Relaxed structures: B3NP2

A uniaxial stress strained B3NP2 along [010]. Positive strain is tensile. Indices refer to the conventional cell of the ordered crystal (Imm2). The atoms and the rest of the lattice relaxed, so that the only stress is the imposed one.

B3NP2 (Imm2), relaxed in LDA (SIESTA):
{"group": "Imm2", "cell": {"a": 2.977, "b": 8.983, "c": 4.222}, "sites": [["B", "2a", 0, 0, 0.0559], ["B", "4d", 0, 0.3566, 0.9681], ["N", "2b", 0, 0.5, 0.757], ["P", "4d", 0, 0.1637, 0.7505]]}

B3NP2 (Imm2), -3% uniaxial strain along [010], relaxed in r2SCAN (VASP):
{"group": "Imm2", "cell": {"a": 3.01, "b": 8.764, "c": 4.276}, "sites": [["B", "2a", 0, 0, 0.9479], ["B", "4d", 0, 0.3555, 0.0285], ["N", "2b", 0, 0.5, 0.2428], ["P", "4d", 0, 0.1636, 0.2511]]}

B3NP2 (Imm2), -3% uniaxial strain along [010], relaxed in PBEsol (Quantum ESPRESSO):
{"group": "Imm2", "cell": {"a": 2.992, "b": 8.741, "c": 4.27}, "sites": [["B", "2a", 0, 0, 0.0555], ["B", "4d", 0, 0.3562, 0.97], ["N", "2b", 0, 0.5, 0.756], ["P", "4d", 0, 0.1634, 0.7493]]}

B3NP2 (Imm2), -3% uniaxial strain along [010], relaxed in LDA (SIESTA):
{"group": "Imm2", "cell": {"a": 2.977, "b": 8.714, "c": 4.258}, "sites": [["B", "2a", 0, 0, 0.9429], ["B", "4d", 0, 0.3564, 0.0306], ["N", "2b", 0, 0.5, 0.2447], ["P", "4d", 0, 0.1632, 0.2506]]}

B3NP2 (Imm2), -1.5% uniaxial strain along [010], relaxed in r2SCAN (VASP):
{"group": "Imm2", "cell": {"a": 3.009, "b": 8.9, "c": 4.26}, "sites": [["B", "2a", 0, 0, 0.0516], ["B", "4d", 0, 0.3556, 0.9709], ["N", "2b", 0, 0.5, 0.7579], ["P", "4d", 0, 0.1638, 0.7493]]}

B3NP2 (Imm2), -1.5% uniaxial strain along [010], relaxed in PBEsol (Quantum ESPRESSO):
{"group": "Imm2", "cell": {"a": 2.992, "b": 8.876, "c": 4.252}, "sites": [["B", "2a", 0, 0, 0.0549], ["B", "4d", 0, 0.3563, 0.9693], ["N", "2b", 0, 0.5, 0.7569], ["P", "4d", 0, 0.1636, 0.7498]]}

B3NP2 (Imm2), -1.5% uniaxial strain along [010], relaxed in LDA (SIESTA):
{"group": "Imm2", "cell": {"a": 2.977, "b": 8.849, "c": 4.241}, "sites": [["B", "2a", 0, 0, 0.9436], ["B", "4d", 0, 0.3565, 0.0313], ["N", "2b", 0, 0.5, 0.2438], ["P", "4d", 0, 0.1635, 0.25]]}

B3NP2 (Imm2), +1.5% uniaxial strain along [010], relaxed in r2SCAN (VASP):
{"group": "Imm2", "cell": {"a": 3.009, "b": 9.171, "c": 4.228}, "sites": [["B", "2a", 0, 0, 0.0508], ["B", "4d", 0, 0.3559, 0.97], ["N", "2b", 0, 0.5, 0.7591], ["P", "4d", 0, 0.164, 0.75]]}

B3NP2 (Imm2), +1.5% uniaxial strain along [010], relaxed in PBEsol (Quantum ESPRESSO):
{"group": "Imm2", "cell": {"a": 2.991, "b": 9.147, "c": 4.216}, "sites": [["B", "2a", 0, 0, 0.0539], ["B", "4d", 0, 0.3566, 0.9682], ["N", "2b", 0, 0.5, 0.7583], ["P", "4d", 0, 0.164, 0.7507]]}

B3NP2 (Imm2), +1.5% uniaxial strain along [010], relaxed in LDA (SIESTA):
{"group": "Imm2", "cell": {"a": 2.977, "b": 9.118, "c": 4.204}, "sites": [["B", "2a", 0, 0, 0.9446], ["B", "4d", 0, 0.3568, 0.0326], ["N", "2b", 0, 0.5, 0.2422], ["P", "4d", 0, 0.1639, 0.249]]}

B3NP2 (Imm2), +3% uniaxial strain along [010], relaxed in r2SCAN (VASP):
{"group": "Imm2", "cell": {"a": 3.008, "b": 9.307, "c": 4.212}, "sites": [["B", "2a", 0, 0, 0.0505], ["B", "4d", 0, 0.356, 0.9696], ["N", "2b", 0, 0.5, 0.7596], ["P", "4d", 0, 0.164, 0.7503]]}

B3NP2 (Imm2), +3% uniaxial strain along [010], relaxed in PBEsol (Quantum ESPRESSO):
{"group": "Imm2", "cell": {"a": 2.991, "b": 9.282, "c": 4.198}, "sites": [["B", "2a", 0, 0, 0.0535], ["B", "4d", 0, 0.3567, 0.9676], ["N", "2b", 0, 0.5, 0.759], ["P", "4d", 0, 0.1642, 0.7511]]}

B3NP2 (Imm2), +3% uniaxial strain along [010], relaxed in LDA (SIESTA):
{"group": "Imm2", "cell": {"a": 2.977, "b": 9.253, "c": 4.186}, "sites": [["B", "2a", 0, 0, 0.945], ["B", "4d", 0, 0.357, 0.0332], ["N", "2b", 0, 0.5, 0.2415], ["P", "4d", 0, 0.1641, 0.2486]]}

B3NP2 (Imm2), +3% uniaxial strain along [010], other dimensions held, relaxed in r2SCAN (VASP):
{"group": "Imm2", "cell": {"a": 3.009, "b": 9.307, "c": 4.244}, "sites": [["B", "2a", 0, 0, 0.0504], ["B", "4d", 0, 0.356, 0.9698], ["N", "2b", 0, 0.5, 0.7598], ["P", "4d", 0, 0.164, 0.7501]]}

B3NP2 (Imm2), +3% uniaxial strain along [010], other dimensions held, relaxed in PBEsol (Quantum ESPRESSO):
{"group": "Imm2", "cell": {"a": 2.992, "b": 9.282, "c": 4.234}, "sites": [["B", "2a", 0, 0, 0.0534], ["B", "4d", 0, 0.3567, 0.9678], ["N", "2b", 0, 0.5, 0.7593], ["P", "4d", 0, 0.1641, 0.7509]]}

B3NP2 (Imm2), +3% uniaxial strain along [010], other dimensions held, relaxed in LDA (SIESTA):
{"group": "Imm2", "cell": {"a": 2.977, "b": 9.253, "c": 4.222}, "sites": [["B", "2a", 0, 0, 0.0548], ["B", "4d", 0, 0.3569, 0.967], ["N", "2b", 0, 0.5, 0.7588], ["P", "4d", 0, 0.164, 0.7512]]}
